Relaxed structures: Zr2N2S

Films of Zr2N2S with (11-20) faces were cut to different thicknesses. Each has the bulk's composition, and bare surfaces. The in-plane lattice was held at the bulk's, and all atoms relaxed.

The (11-20) surface of Zr2N2S (P63/mmc), 3.6 Å film, relaxed in LDA:
20
Lattice="12.6218 0 0 0 6.1857 0 0 0 14.7857" pbc="T T F"
S 3.155 2.591 6.263
S 9.466 3.595 6.263
N 7.076 1.104 6.422
N 11.857 1.104 6.422
N 0.765 5.082 6.422
N 5.546 5.082 6.422
Zr 1.257 0.907 6.761
Zr 5.054 0.907 6.761
Zr 7.568 5.279 6.761
Zr 11.365 5.279 6.761
Zr 7.568 2.186 8.025
Zr 11.365 2.186 8.025
Zr 1.257 4 8.025
Zr 5.054 4 8.025
N 0.765 1.989 8.364
N 5.546 1.989 8.364
N 7.076 4.197 8.364
N 11.857 4.197 8.364
S 9.466 0.502 8.523
S 3.155 5.683 8.523

The (11-20) surface of Zr2N2S (P63/mmc), 5.4 Å film, relaxed in LDA:
30
Lattice="12.6218 0 0 0 6.1857 0 0 0 16.5713" pbc="T T F"
S 3.155 1.871 5.267
S 9.466 4.315 5.267
N 7.095 1.082 6.525
N 11.838 1.082 6.525
N 0.784 5.104 6.525
N 5.527 5.104 6.525
Zr 1.285 0.885 6.553
Zr 5.026 0.885 6.553
Zr 7.596 5.3 6.553
Zr 11.337 5.3 6.553
S 9.466 0.19 8.286
Zr 7.462 2.032 8.286
Zr 11.47 2.032 8.286
N 1.031 2.066 8.286
N 5.28 2.066 8.286
N 7.342 4.12 8.286
N 11.59 4.12 8.286
Zr 1.152 4.154 8.286
Zr 5.159 4.154 8.286
S 3.155 5.996 8.286
Zr 1.285 0.885 10.018
Zr 5.026 0.885 10.018
N 7.095 1.082 10.046
N 11.838 1.082 10.046
N 0.784 5.104 10.046
N 5.527 5.104 10.046
Zr 7.596 5.3 10.018
Zr 11.337 5.3 10.018
S 3.155 1.871 11.304
S 9.466 4.315 11.304

The (11-20) surface of Zr2N2S (P63/mmc), 7.1 Å film, relaxed in LDA:
40
Lattice="12.6218 0 0 0 6.1857 0 0 0 18.357" pbc="T T F"
S 3.155 2.42 5.83
S 9.466 3.766 5.83
N 7.131 1.058 6.52
N 11.802 1.058 6.52
N 0.82 5.128 6.52
N 5.491 5.128 6.52
Zr 1.249 0.944 6.625
Zr 5.062 0.944 6.625
Zr 7.559 5.242 6.625
Zr 11.373 5.242 6.625
Zr 7.586 2.068 8.228
Zr 11.347 2.068 8.228
Zr 1.275 4.118 8.228
Zr 5.036 4.118 8.228
S 9.466 0.081 8.311
N 0.885 2.048 8.325
N 5.426 2.048 8.325
N 7.196 4.138 8.325
N 11.737 4.138 8.325
S 3.155 6.105 8.311
N 7.196 1.045 10.032
N 11.737 1.045 10.032
S 3.155 3.012 10.046
S 9.466 3.174 10.046
N 0.885 5.14 10.032
N 5.426 5.14 10.032
Zr 1.275 1.025 10.129
Zr 5.036 1.025 10.129
Zr 7.586 5.161 10.129
Zr 11.347 5.161 10.129
Zr 7.559 2.149 11.732
Zr 11.373 2.149 11.732
Zr 1.249 4.037 11.732
Zr 5.062 4.037 11.732
N 0.82 2.035 11.837
N 5.491 2.035 11.837
N 7.131 4.151 11.837
N 11.802 4.151 11.837
S 9.466 0.673 12.527
S 3.155 5.512 12.527
